Orthorhombic SnGe2Si2 from first principles

The starting structure is that of Ge (Fd-3m), with 1/5 of the Ge replaced by Sn and 2/5 of the Ge replaced by Si in one ordered arrangement.

Method
We optimised the atoms and lattice with plane-wave r2SCAN in VASP, keeping the symmetry. We then ran the hybrid HSE06 (VASP) on the result. For comparison we relaxed it with PBEsol (VASP) and the machine-learned potential SevenNet-0.

Computing times, on virtual CPUs of a shared AMD EPYC server
Method | k-points | One run
r2SCAN (VASP) | 8×8×8 | 4.2 min on 8 CPUs
PBEsol (VASP) | 8×8×8 | 2.1 min on 6 CPUs
MS0 (VASP) | 8×8×8 | 5.8 min on 6 CPUs
LAK (VASP) | 8×8×8 | 7 min on 1 CPU
HSE06 (VASP) | 4×4×4 | 41 min on 16 CPUs
SevenNet-0 | n/a | under 1 s on 1 CPU
One run is the wall time to compute the 10-atom cell from scratch, at fixed geometry with those k-points, plus any analysis of its bands, orbitals and charges, which differs between methods.

The density of states is a broadened average over interpolated bands, and can be 20% or more from the value at the Fermi level itself.

Structure
The crystal is orthorhombic (Imm2). Its primitive cell in extended XYZ format, in Å:
10
Lattice="0 -4.0645 0 -4.0612 0 0 2.0306 -2.0322 -14.4543" pbc="T T T"
Si 0 -4.064 -0.103
Si -2.031 -4.064 -1.4
Si 0 -2.032 -4.103
Si -2.031 -4.064 -13.269
Ge -2.031 -2.032 -2.756
Ge -2.031 -4.064 -7.284
Ge -2.031 -2.032 -8.683
Ge 0 -2.032 -10.082
Sn 0 -4.064 -5.664
Sn 0 -4.064 -11.699

Properties
Property | Method and value
Band gap (eV) | r2SCAN gives 0.21, HSE06 gives 0.60, PBEsol gives 0.00
Formation energy (eV/atom) | r2SCAN gives 0.086, PBEsol gives 0.078, SevenNet-0 gives 0.060
Volume per atom (Å³) | r2SCAN gives 23.86, PBEsol gives 23.72, SevenNet-0 gives 24.27
Bulk modulus (GPa) | SevenNet-0 gives 60
Density of states at E_F (states/eV per atom) | PBEsol gives 0.03

The r2SCAN gap is so narrow that the bands may be crossed or inverted.

Stability
At 0 K, SevenNet-0 finds no imaginary vibration in a supercell of 40 atoms. In r2SCAN it is unstable against its elements.